Relaxed structures: Zr5NbC5

Films of Zr5NbC5 with (100) faces were cut to different thicknesses. Each has the bulk's composition, and bare surfaces. Indices refer to the conventional cell of the ordered crystal (C2/m). The in-plane lattice was held at the bulk's, and all atoms relaxed.

The (100) surface of Zr5NbC5 (C2/m), 4.9 Å film, relaxed in r2SCAN:
11
Lattice="4.6638 0.0001 0 -0.0001 6.6071 0 0 0 16.4165" pbc="T T F"
Zr 0 3.033 6.479
C 2.332 0.068 6.659
C 2.332 3.251 6.691
Zr 0 6.552 6.753
C 0 1.655 8.208
Nb 2.332 1.655 8.208
Zr 2.332 4.958 8.208
C 2.332 0.059 9.725
Zr 0 3.365 9.663
C 2.332 3.242 9.757
Zr 0 0.277 9.938

The (100) surface of Zr5NbC5 (C2/m), 4.9 Å film, relaxed in PBEsol:
11
Lattice="4.6234 0.0001 0 -0.0001 6.5512 0 0 0 16.4165" pbc="T T F"
Zr 0 2.994 6.488
C 2.312 0.081 6.658
C 2.312 3.228 6.694
Zr 0 6.475 6.792
C 0 1.641 8.208
Nb 2.312 1.641 8.208
Zr 2.311 4.916 8.208
Zr 0 3.358 9.625
C 2.312 0.053 9.722
C 2.312 3.201 9.758
Zr 0 0.287 9.928

The (100) surface of Zr5NbC5 (C2/m), 9.8 Å film, relaxed in r2SCAN:
22
Lattice="4.6638 0.0001 0 -0.0001 6.6071 0 0 0 21.3103" pbc="T T F"
Zr 0 0.15 6.545
Zr 0 3.19 6.542
C 2.332 0.067 6.715
C 2.332 3.265 6.712
C 0 1.67 8.11
Nb 2.332 1.678 8.107
Zr 2.332 4.964 8.056
C 2.332 0.021 9.879
Zr 0 0.071 9.876
Zr 0 3.247 9.937
C 2.332 3.297 9.881
C 0 1.64 11.432
Zr 2.332 1.59 11.434
C 0 4.971 11.429
Zr 2.332 5.021 11.374
Nb 0 6.59 13.203
C 2.332 6.598 13.2
Zr 0 3.304 13.254
C 0 1.594 14.596
C 0 5.003 14.599
Zr 2.332 1.511 14.766
Zr 2.332 5.078 14.768

The (100) surface of Zr5NbC5 (C2/m), 9.8 Å film, relaxed in PBEsol:
22
Lattice="4.6234 0.0001 0 -0.0001 6.5512 0 0 0 21.3103" pbc="T T F"
Zr 0 0.137 6.601
Zr 0 3.191 6.615
C 2.311 0.066 6.718
C 2.311 3.238 6.724
Zr 2.311 4.927 8.09
C 0 1.657 8.155
Nb 2.311 1.663 8.16
C 2.311 0.024 9.865
Zr 0 0.072 9.874
Zr 0 3.218 9.935
C 2.311 3.266 9.871
C 0 1.623 11.445
Zr 2.311 1.575 11.437
C 0 4.932 11.439
Zr 2.311 4.98 11.375
Nb 0 6.535 13.15
Zr 0 3.271 13.22
C 2.311 6.541 13.155
C 0 1.581 14.593
C 0 4.96 14.586
Zr 2.311 1.51 14.709
Zr 2.311 5.007 14.695

The (100) surface of Zr5NbC5 (C2/m), 14.7 Å film, relaxed in r2SCAN:
33
Lattice="4.6638 0.0001 0 -0.0001 6.6071 0 0 0 26.2041" pbc="T T F"
Zr 0 0.172 6.53
Zr 0 3.229 6.554
C 2.332 0.083 6.677
C 2.332 3.27 6.689
Zr 2.332 4.989 8.04
C 0 1.684 8.101
Nb 2.332 1.696 8.091
Zr 0 0.085 9.842
C 2.332 3.311 9.839
C 2.332 0.029 9.85
Zr 0 3.254 9.906
Zr 2.332 1.595 11.421
Zr 2.332 5.033 11.356
C 0 1.643 11.464
C 0 4.985 11.474
Nb 0 0.006 13.102
C 2.332 0.006 13.102
Zr 0 3.31 13.102
C 0 1.635 14.73
C 0 4.977 14.74
Zr 2.332 1.587 14.848
Zr 2.332 5.025 14.783
Zr 0 3.365 16.298
C 2.332 3.309 16.365
Zr 0 6.535 16.362
C 2.331 6.59 16.354
C 0 4.935 18.103
Nb 2.332 4.924 18.114
Zr 2.332 1.63 18.164
C 2.332 3.35 19.515
C 2.331 6.537 19.527
Zr 0 3.391 19.65
Zr 0 6.447 19.675

The (100) surface of Zr5NbC5 (C2/m), 14.7 Å film, relaxed in PBEsol:
33
Lattice="4.6234 0.0001 0 -0.0001 6.5512 0 0 0 26.2041" pbc="T T F"
Zr 0 0.169 6.595
Zr 0 3.223 6.639
C 2.311 0.079 6.713
C 2.311 3.242 6.726
Zr 2.311 4.948 8.092
C 0 1.669 8.162
Nb 2.311 1.677 8.157
C 2.311 0.033 9.869
Zr 0 0.083 9.868
Zr 0 3.229 9.928
C 2.311 3.281 9.86
Zr 2.311 1.588 11.442
Zr 2.311 4.989 11.379
C 0 1.628 11.484
C 0 4.945 11.487
Nb 0 0.006 13.102
C 2.311 0.006 13.102
Zr 0 3.282 13.102
C 0 1.618 14.717
C 0 4.936 14.72
Zr 2.311 1.575 14.825
Zr 2.311 4.976 14.762
Zr 0 3.335 16.276
C 2.311 3.283 16.344
Zr 0 6.48 16.336
C 2.311 6.53 16.335
C 0 4.895 18.043
Nb 2.311 4.887 18.047
Zr 2.311 1.615 18.112
C 2.311 3.322 19.478
C 2.311 6.484 19.491
Zr 0 3.34 19.565
Zr 0 6.394 19.609
